Relaxed structures: TiSbTe

Films of TiSbTe were cut with (001) or (100) faces. Each has the bulk's composition, and bare surfaces. Indices refer to the conventional cell of the ordered crystal (Immm). The in-plane lattice was held at the bulk's, and all atoms relaxed.

The (001) surface of TiSbTe (Immm), 12.9 Å film, relaxed in r2SCAN:
12
Lattice="3.7686 0 0 0 5.6886 0 0 0 24.8465" pbc="T T F"
Te 0 2.844 6.429
Ti 0 0 7.641
Sb 1.884 1.436 9.162
Sb 1.884 4.253 9.162
Ti 0 0 10.824
Te 0 2.844 11.906
Te 1.884 0 12.941
Ti 1.884 2.844 14.023
Sb 0 1.409 15.685
Sb 0 4.28 15.685
Ti 1.884 2.844 17.205
Te 1.884 0 18.418

The (001) surface of TiSbTe (Immm), 12.9 Å film, relaxed in PBEsol:
12
Lattice="3.703 0 0 0 5.6279 0 0 0 24.8465" pbc="T T F"
Te 0 2.814 6.548
Ti 0 0 7.662
Sb 1.851 1.425 9.202
Sb 1.851 4.202 9.202
Ti 0 0 10.839
Te 0 2.814 11.887
Te 1.851 0 12.959
Ti 1.851 2.814 14.007
Sb 0 1.389 15.645
Sb 0 4.239 15.645
Ti 1.851 2.814 17.185
Te 1.851 0 18.299

The (100) surface of TiSbTe (Immm), 11.1 Å film, relaxed in r2SCAN:
36
Lattice="5.6886 0 0 0 13.0567 0 0 0 22.2589" pbc="T T F"
Te 0 2.485 6.13
Te 0 10.571 6.13
Sb 1.384 6.528 6.511
Sb 4.306 6.528 6.509
Ti 2.845 1.677 6.766
Ti 2.845 11.38 6.766
Ti 0 4.656 8.176
Ti 0 8.401 8.176
Sb 1.403 0 8.392
Sb 4.286 0 8.392
Te 2.844 3.726 8.372
Te 2.844 9.331 8.372
Sb 1.428 6.528 10
Sb 4.261 6.528 10
Te 0 2.699 10.236
Te 0 10.358 10.236
Ti 2.844 1.625 10.278
Ti 2.844 11.432 10.278
Te 2.844 3.83 12.023
Ti 0 4.903 11.98
Ti 0 8.153 11.98
Te 2.844 9.227 12.023
Sb 1.416 0 12.259
Sb 4.272 0 12.259
Te 0 2.802 13.887
Sb 1.441 6.528 13.867
Sb 4.247 6.528 13.866
Te 0 10.255 13.887
Ti 2.844 1.873 14.083
Ti 2.844 11.184 14.083
Ti 0 4.851 15.493
Ti 0 8.206 15.493
Sb 1.461 0 15.748
Sb 4.227 0 15.749
Te 2.844 4.043 16.129
Te 2.844 9.014 16.129

The (100) surface of TiSbTe (Immm), 11.1 Å film, relaxed in PBEsol:
36
Lattice="5.6279 0 0 0 12.8827 0 0 0 22.2589" pbc="T T F"
Te 0 2.459 6.274
Te 0 10.423 6.274
Sb 1.384 6.441 6.572
Sb 4.245 6.441 6.569
Ti 2.814 1.663 6.822
Ti 2.814 11.219 6.822
Ti 0 4.613 8.261
Ti 0 8.27 8.261
Sb 1.382 0 8.437
Sb 4.246 0 8.437
Te 2.814 3.71 8.42
Te 2.814 9.172 8.42
Sb 1.42 6.441 10.039
Sb 4.209 6.441 10.039
Ti 2.814 1.607 10.289
Te 0 2.644 10.255
Te 0 10.239 10.255
Ti 2.814 11.275 10.289
Te 2.814 3.798 12.003
Ti 0 4.834 11.97
Ti 0 8.049 11.97
Te 2.814 9.085 12.003
Sb 1.394 0 12.22
Sb 4.233 0 12.22
Te 0 2.731 13.839
Sb 1.432 6.441 13.822
Sb 4.196 6.441 13.822
Te 0 10.152 13.839
Ti 2.814 1.828 13.998
Ti 2.814 11.055 13.998
Ti 0 4.778 15.437
Ti 0 8.105 15.437
Sb 1.43 0 15.687
Sb 4.197 0 15.69
Te 2.814 3.982 15.984
Te 2.814 8.901 15.984
